Relaxed structures: CdMg3O4

In CdMg3O4, every O atom was replaced by S, Se or Te. Each began in the structure of CdMg3O4, and the atoms and the lattice relaxed within its symmetry.

CdMg3S4 (Amm2), relaxed in PBEsol (VASP):
{"group": "Amm2", "cell": {"a": 4.092, "b": 9.661, "c": 9.763}, "sites": [["Cd", "2b", 0.5, 0, 0.8259], ["Mg", "2b", 0.5, 0, 0.1748], ["Mg", "4d", 0, 0.1738, 0.4969], ["S", "2a", 0, 0, 0.311], ["S", "2a", 0, 0, 0.681], ["S", "4e", 0.5, 0.1911, 0.0068]]}

CdMg3Se4 (Amm2), relaxed in PBEsol (VASP):
{"group": "Amm2", "cell": {"a": 4.293, "b": 10.153, "c": 10.236}, "sites": [["Cd", "2b", 0.5, 0, 0.8274], ["Mg", "2b", 0.5, 0, 0.1736], ["Mg", "4d", 0, 0.1728, 0.497], ["Se", "2a", 0, 0, 0.3103], ["Se", "2a", 0, 0, 0.683], ["Se", "4e", 0.5, 0.1913, 0.0058]]}

CdMg3Te4 (Amm2), relaxed in PBEsol (VASP):
{"group": "Amm2", "cell": {"a": 4.63, "b": 11.003, "c": 11.056}, "sites": [["Cd", "2b", 0.5, 0, 0.8294], ["Mg", "2b", 0.5, 0, 0.1711], ["Mg", "4d", 0, 0.1707, 0.4984], ["Te", "2a", 0, 0, 0.3096], ["Te", "2a", 0, 0, 0.6876], ["Te", "4e", 0.5, 0.1909, 0.0027]]}
